Computed properties of ScBP2 (P3m1)

This crystal was modelled from AlBN2 (P3m1; itself made from AlN by substitution) by replacing Al by Sc, then replacing N by P.

Structure relaxed by PBEsol in the program VASP. Relaxed separately: the machine-learned potential MACE-MPA-0 and r2SCAN (VASP).

Computing times, on virtual CPUs of a shared server
Method | k-points | One run
PBEsol (VASP) | 13×13×7 | 70 s on 1 CPU
r2SCAN (VASP) | 13×13×7 | 2.7 min on 2 CPUs
MACE-MPA-0 | n/a | under 1 s on 1 CPU
One run is the wall time to compute the 4-atom cell from scratch, at fixed geometry with those k-points, plus any analysis of its bands, orbitals and charges, which differs between methods.

The cell's proportions changed by 39% as it relaxed. A machine-learned potential finds that this structure, once disturbed, distorts and gains at least 230 meV per atom. The density of states is a broadened average over interpolated bands, and can be 20% or more from the value at the Fermi level itself. The formation energy's elemental references include orthorhombic P. The Fermi velocity is from interpolated bands, which at times puts it 10 to 20% too low.

The crystal is trigonal (P3m1). Its primitive cell in extended XYZ format, in Å:
4
Lattice="3.1692 0 0 -1.5846 2.7446 0 0 0 7.2018" pbc="T T T"
B 0 1.83 7.098
P 1.585 0.915 0.595
P 0 1.83 5.177
Sc 1.585 0.915 3.261

Property | PBEsol | MACE-MPA-0 | r2SCAN
Formation energy (eV/atom) | −0.240 | −0.306 | n/a
Volume per atom (Å³) | 15.66 | 16.08 | 16.10
Density of states at E_F (states/eV per atom) | 0.61 | n/a | 0.54
Highest phonon at Γ (cm⁻¹) | n/a | 551 | n/a
Mean Fermi velocity (10⁵ m/s) | 2.6 | n/a | 2.7

It has no band gap in PBEsol, and the states at the Fermi level are mainly Sc d and P p. Local-orbital LDA in the program CP2K disagrees on the highest TO phonon at Γ, giving 735 cm⁻¹.

At 0 K, local-orbital LDA in the program CP2K finds it unstable, with imaginary vibration at the zone centre (down to 114i cm⁻¹).